Relaxed structures: LaY14Zr

One point defect at a time was put into LaY14Zr: Y vacancy (site 5 of 5); Zr interstitial. The perfect cell has 32 atoms. Its lattice was held, and the atoms relaxed.

LaY14Zr (P4/mmm), relaxed in r2SCAN:
{"group": "P4/mmm", "cell": {"a": 7.195, "c": 10.05}, "sites": [["La", "1a", 0, 0, 0], ["Y", "1b", 0, 0, 0.5], ["Y", "1d", 0.5, 0.5, 0.5], ["Y", "2e", 0, 0.5, 0.5], ["Y", "2f", 0, 0.5, 0], ["Y", "8r", 0.2567, 0.2567, 0.2435], ["Zr", "1c", 0.5, 0.5, 0]]}

LaY14Zr (P4/mmm), relaxed in PBEsol:
{"group": "P4/mmm", "cell": {"a": 7.019, "c": 9.838}, "sites": [["La", "1a", 0, 0, 0], ["Y", "1b", 0, 0, 0.5], ["Y", "1d", 0.5, 0.5, 0.5], ["Y", "2e", 0, 0.5, 0.5], ["Y", "2f", 0, 0.5, 0], ["Y", "8r", 0.2559, 0.2559, 0.2447], ["Zr", "1c", 0.5, 0.5, 0]]}

A neutral Y vacancy (site 5 of 5) in LaY14Zr (P4/mmm), 32-atom cell, relaxed in r2SCAN:
31
Lattice="-7.1951 7.1951 0 -7.1951 -7.1951 0 7.1951 0 10.0496" pbc="T T T"
Y -3.506 -0.095 0
Y -7.29 3.689 0
La -7.145 0.051 0.144
La -6.896 -6.896 0.55
Y -5.249 -2.13 2.411
Y -1.823 -1.823 2.447
Y -5.44 1.755 2.422
Y -9.325 1.946 2.411
Y -9.038 -1.843 2.451
Y -2.039 1.939 2.452
Y -5.256 5.156 2.452
Y -7.277 -0.082 4.88
Y -0.042 -0.042 4.89
Y -3.673 -0.012 4.976
Y 3.514 0.063 4.997
Y -7.207 3.522 4.976
Y 0.063 3.514 4.997
Y -3.603 3.593 5.056
Y -3.512 -3.512 5.222
Y -1.843 5.352 7.5
Y -1.825 -1.825 7.58
Y 1.811 -1.786 7.556
Y -5.375 1.82 7.61
Y -1.786 1.811 7.556
Y -1.758 -5.416 7.651
Y -5.416 -1.758 7.651
Y 1.874 1.874 7.687
Zr -3.535 3.66 9.797
Zr -3.593 -3.593 9.996
Y -0.08 -3.494 10.008
Y -3.494 -0.08 10.008

A neutral Y vacancy (site 5 of 5) in LaY14Zr (P4/mmm), 32-atom cell, relaxed in PBEsol:
31
Lattice="-7.0186 7.0186 0 -7.0186 -7.0186 0 7.0186 0 9.838" pbc="T T T"
Y -3.495 -0.031 0.005
Y -7.05 3.523 0.005
La -7.03 -0.011 0.075
La -6.937 -6.937 0.202
Y -5.164 -1.953 2.39
Y -8.812 -1.794 2.412
Y -1.788 -1.788 2.402
Y -5.273 1.746 2.406
Y -1.904 1.837 2.416
Y -8.971 1.855 2.39
Y -5.181 5.114 2.416
Y -7.043 -0.025 4.848
Y -0.001 -0.001 4.849
Y -3.518 -0.019 4.889
Y 3.495 0.009 4.921
Y -7.037 3.5 4.889
Y -3.504 3.515 4.947
Y 0.009 3.495 4.921
Y -3.476 -3.476 5.037
Y -1.753 -5.243 7.45
Y -5.243 -1.753 7.45
Y -1.783 -1.783 7.445
Y 1.776 -1.764 7.409
Y -5.235 1.783 7.399
Y -1.764 1.776 7.409
Y -1.76 5.258 7.422
Y 1.799 1.799 7.458
Zr -3.434 3.584 9.66
Zr -3.498 -3.498 9.822
Y 0.005 -3.499 9.831
Y -3.499 0.005 9.831

A neutral Zr interstitial in LaY14Zr (P4/mmm), 32-atom cell, relaxed in r2SCAN:
33
Lattice="-7.1951 7.1951 0 -7.1951 -7.1951 0 7.1951 0 10.0496" pbc="T T T"
La -7.194 -0.015 2.103
Y -5.407 -5.408 2.379
Y -9.285 -2.087 2.415
Y -5.106 -2.086 2.415
Y -1.787 -1.788 2.379
Y -1.789 1.787 2.379
Y -9.278 2.085 2.415
Y -5.112 2.086 2.415
Y -5.409 5.407 2.379
Y -7.195 -3.497 4.912
Y -10.694 0 4.913
Y -3.697 0 4.913
Y -7.195 3.5 4.915
Y -3.596 -3.598 5.018
Y -0.001 0 4.974
Y -3.599 3.597 5.018
Y -7.195 0.002 5.353
Y -1.82 -1.819 7.501
Y 1.82 -1.818 7.5
Y -1.819 1.82 7.499
Y 1.819 1.82 7.498
Y -1.895 -5.3 7.597
Y -5.301 -1.894 7.596
Y -5.3 1.895 7.597
Y -1.894 5.301 7.597
Zr 0 0.004 9.468
Zr -3.599 -3.599 9.936
La -7.195 0.003 9.944
Zr -3.597 3.596 9.936
Y 0 -3.426 10.007
Y -3.426 0.002 10.008
Y 3.426 0.002 10.007
Y 0 3.426 10.008

A neutral Zr interstitial in LaY14Zr (P4/mmm), 32-atom cell, relaxed in PBEsol:
33
Lattice="-7.0186 7.0186 0 -7.0186 -7.0186 0 7.0186 0 9.838" pbc="T T T"
La -7.022 -0.006 2.109
Y -5.285 -5.286 2.339
Y -1.732 -1.733 2.339
Y -1.734 1.733 2.339
Y -5.285 5.285 2.339
Y -9.061 -2.042 2.359
Y -4.975 -2.042 2.359
Y -9.06 2.043 2.36
Y -4.979 2.04 2.359
Y -7.018 -3.424 4.817
Y -10.443 0 4.817
Y -3.594 0 4.817
Y -7.019 3.425 4.818
Y -3.509 -3.509 4.909
Y 0 0 4.88
Y -3.51 3.509 4.908
Y -7.018 0.001 5.239
Y -1.779 -1.779 7.339
Y 1.78 -1.779 7.338
Y -1.779 1.78 7.338
Y 1.779 1.779 7.338
Y -1.84 -5.179 7.412
Y -5.179 -1.84 7.412
Y -5.178 1.84 7.412
Y -1.84 5.179 7.412
Zr 0.001 0.001 9.284
Zr -3.51 -3.51 9.724
La -7.019 0.001 9.744
Zr -3.509 3.509 9.723
Y 0.001 -3.356 9.794
Y -3.356 0.001 9.794
Y 3.356 0.001 9.795
Y 0 3.356 9.795
